Relaxed structures: ZrSn2S6

Sheets with different numbers of layers were taken from layered ZrSn2S6, stacked as in the bulk. Each sheet stands free in vacuum, and its atoms and in-plane lattice relaxed.

ZrSn2S6 (C2/m), relaxed in PBE+D3(BJ) (VASP):
{"group": "C2/m", "cell": {"a": 13.127, "b": 3.652, "c": 8.713, "beta": 104.0}, "sites": [["S", "4i", 0.0251, 0, 0.8057], ["S", "4i", 0.1399, 0.5, 0.5265], ["S", "4i", 0.1934, 0.5, 0.1399], ["Sn", "4i", 0.1656, 0.5, 0.8331], ["Zr", "2c", 0, 0, 0.5]]}

ZrSn2S6 (C2/m), relaxed in LDA (SIESTA):
{"group": "C2/m", "cell": {"a": 12.83, "b": 3.642, "c": 8.614, "beta": 102.95}, "sites": [["S", "4i", 0.0208, 0, 0.8057], ["S", "4i", 0.1412, 0.5, 0.5231], ["S", "4i", 0.1908, 0.5, 0.1422], ["Sn", "4i", 0.1648, 0.5, 0.8324], ["Zr", "2c", 0, 0, 0.5]]}

A sheet of ZrSn2S6 (C2/m), 1 layer, relaxed in LDA (SIESTA):
9
Lattice="9.6526 -0.0042 0 -0.6816 3.5671 0 0 0 15.9682" pbc="T T F"
S 1.095 0.209 6.483
S 7.265 1.388 6.514
S 3.816 2.578 6.519
Zr 3.165 0.605 7.984
Sn -0.272 1.797 7.958
Sn 5.919 2.98 8.01
S 1.832 2.199 9.45
S 5.235 1 9.485
S 8.036 3.384 9.454

A sheet of ZrSn2S6 (C2/m), 2 layers, relaxed in LDA (SIESTA):
18
Lattice="9.6751 -0.0036 0 -0.683 3.5742 0 0 0 21.7741" pbc="T T F"
S 1.042 0.199 6.577
S 3.852 2.588 6.57
S 7.283 1.392 6.656
Zr 3.151 0.602 7.979
Sn -0.27 1.801 8.1
Sn 5.927 2.985 8.141
S 1.869 2.21 9.501
S 5.188 0.991 9.567
S 8.054 3.391 9.599
S 7.501 1.433 12.207
S 3.951 2.607 12.175
S 1.144 0.219 12.273
Sn 6.078 3.014 13.633
Sn 3.284 0.627 13.674
Zr -0.138 1.826 13.795
S 5.405 1.033 15.118
S 1.971 2.229 15.197
S 8.153 3.41 15.204
